Relaxed structures: Ti3Co5

In Ti3Co5, every Co atom was replaced by Ni, Cu, Mo or Ru. Each began in the structure of Ti3Co5, and the atoms and the lattice relaxed within its symmetry.

Ti3Mo5 (Cmmm), relaxed in PBEsol (VASP):
{"group": "Cmmm", "cell": {"a": 6.251, "b": 8.781, "c": 4.448}, "sites": [["Mo", "2b", 0, 0.5, 0], ["Mo", "4e", 0.25, 0.25, 0], ["Mo", "4h", 0.2455, 0.5, 0.5], ["Ti", "2a", 0, 0, 0], ["Ti", "4j", 0, 0.248, 0.5]]}

Ti3Cu5 (Cmmm), held on the lattice of Ti3Co5, relaxed in PBEsol (VASP):
{"group": "Cmmm", "cell": {"a": 6.389, "b": 7.62, "c": 3.854}, "sites": [["Cu", "2b", 0, 0.5, 0], ["Cu", "4e", 0.25, 0.25, 0], ["Cu", "4h", 0.2306, 0.5, 0.5], ["Ti", "2a", 0, 0, 0], ["Ti", "4j", 0, 0.2431, 0.5]]}
